Relaxed structures: Cd5Hg3Te8

In Cd5Hg3Te8, one Hg atom in 6 (site 1 of 2) was replaced by Ga or Tl. All runs used one cell of 32 atoms, in which the atoms and the lattice relaxed.

Cd5Hg3Te8 (Fmm2), relaxed in r2SCAN (VASP):
{"group": "Fmm2", "cell": {"a": 9.328, "b": 18.586, "c": 13.064}, "sites": [["Cd", "4a", 0, 0, 0.0007], ["Cd", "16e", 0.2495, 0.1249, 0.7501], ["Hg", "4a", 0, 0, 0.4992], ["Hg", "8c", 0, 0.2498, 0.0001], ["Te", "8b", 0.25, 0.25, 0.1257], ["Te", "8c", 0, 0.1245, 0.8747], ["Te", "8c", 0, 0.1252, 0.3742], ["Te", "8d", 0.2498, 0, 0.1252]]}

Cd5Hg3Te8 (Fmm2), relaxed in PBEsol (VASP):
{"group": "Fmm2", "cell": {"a": 9.262, "b": 18.398, "c": 12.911}, "sites": [["Cd", "4a", 0, 0, 0.001], ["Cd", "16e", 0.2495, 0.1249, 0.7503], ["Hg", "4a", 0, 0, 0.4991], ["Hg", "8c", 0, 0.2497, 0.0002], ["Te", "8b", 0.25, 0.25, 0.1255], ["Te", "8c", 0, 0.1244, 0.8746], ["Te", "8c", 0, 0.1253, 0.374], ["Te", "8d", 0.2499, 0, 0.625]]}

Ga substituting for Hg (site 1 of 2) in Cd5Hg3Te8 (Fmm2), 1 in 6, spin-polarized, relaxed in r2SCAN (VASP):
{"group": "Amm2", "cell": {"a": 9.356, "b": 18.548, "c": 13.02}, "sites": [["Cd", "2a", 0, 0, 0.9978], ["Cd", "2b", 0.5, 0, 0.4992], ["Cd", "8f", 0.2496, 0.1231, 0.753], ["Cd", "8f", 0.2525, 0.1253, 0.2476], ["Ga", "2b", 0.5, 0, 0.0019], ["Hg", "2a", 0, 0, 0.5005], ["Hg", "4d", 0, 0.2456, 0.4996], ["Hg", "4e", 0.5, 0.2498, 0.5032], ["Te", "4c", 0.2516, 0, 0.6249], ["Te", "4c", 0.2569, 0, 0.118], ["Te", "4d", 0, 0.123, 0.3689], ["Te", "4d", 0, 0.1261, 0.8764], ["Te", "4e", 0.5, 0.1192, 0.881], ["Te", "4e", 0.5, 0.1251, 0.3732], ["Te", "8f", 0.2492, 0.248, 0.6269]]}

Ga substituting for Hg (site 1 of 2) in Cd5Hg3Te8 (Fmm2), 1 in 6, spin-polarized, relaxed in PBEsol (VASP):
{"group": "Amm2", "cell": {"a": 9.278, "b": 18.365, "c": 12.881}, "sites": [["Cd", "2a", 0, 0, 0.9974], ["Cd", "2b", 0.5, 0, 0.4993], ["Cd", "8f", 0.2497, 0.123, 0.7528], ["Cd", "8f", 0.2525, 0.1253, 0.248], ["Ga", "2b", 0.5, 0, 0.0031], ["Hg", "2a", 0, 0, 0.4995], ["Hg", "4d", 0, 0.2461, 0.5002], ["Hg", "4e", 0.5, 0.2497, 0.0028], ["Te", "4c", 0.2511, 0, 0.6244], ["Te", "4c", 0.2555, 0, 0.1188], ["Te", "4d", 0, 0.1235, 0.3691], ["Te", "4d", 0, 0.1263, 0.876], ["Te", "4e", 0.5, 0.1195, 0.8804], ["Te", "4e", 0.5, 0.1253, 0.3734], ["Te", "8f", 0.2494, 0.2481, 0.6268]]}

Tl substituting for Hg (site 1 of 2) in Cd5Hg3Te8 (Fmm2), 1 in 6, relaxed in r2SCAN (VASP):
{"group": "Amm2", "cell": {"a": 9.38, "b": 18.622, "c": 13.131}, "sites": [["Cd", "2a", 0, 0, 0.9841], ["Cd", "2b", 0.5, 0, 0.5023], ["Cd", "8f", 0.2462, 0.1265, 0.2537], ["Cd", "8f", 0.2502, 0.1257, 0.7465], ["Hg", "2a", 0, 0, 0.4965], ["Hg", "4d", 0, 0.2476, 0.0072], ["Hg", "4e", 0.5, 0.2496, 0.9928], ["Te", "4c", 0.2203, 0, 0.1329], ["Te", "4c", 0.2492, 0, 0.6237], ["Te", "4d", 0, 0.1273, 0.8697], ["Te", "4d", 0, 0.1284, 0.3795], ["Te", "4e", 0.5, 0.1229, 0.373], ["Te", "4e", 0.5, 0.1248, 0.8699], ["Te", "8f", 0.2543, 0.2485, 0.1243], ["Tl", "2b", 0.5, 0, 0.0215]]}

Tl substituting for Hg (site 1 of 2) in Cd5Hg3Te8 (Fmm2), 1 in 6, relaxed in PBEsol (VASP):
{"group": "Amm2", "cell": {"a": 9.299, "b": 18.442, "c": 12.989}, "sites": [["Cd", "2a", 0, 0, 0.9849], ["Cd", "2b", 0.5, 0, 0.5017], ["Cd", "8f", 0.2471, 0.1264, 0.2534], ["Cd", "8f", 0.2501, 0.1254, 0.747], ["Hg", "2a", 0, 0, 0.4974], ["Hg", "4d", 0, 0.2484, 0.0058], ["Hg", "4e", 0.5, 0.2497, 0.9951], ["Te", "4c", 0.2224, 0, 0.1321], ["Te", "4c", 0.2493, 0, 0.6236], ["Te", "4d", 0, 0.1274, 0.8701], ["Te", "4d", 0, 0.1277, 0.3784], ["Te", "4e", 0.5, 0.1233, 0.3734], ["Te", "4e", 0.5, 0.1251, 0.8702], ["Te", "8f", 0.2535, 0.2487, 0.1245], ["Tl", "2b", 0.5, 0, 0.0192]]}
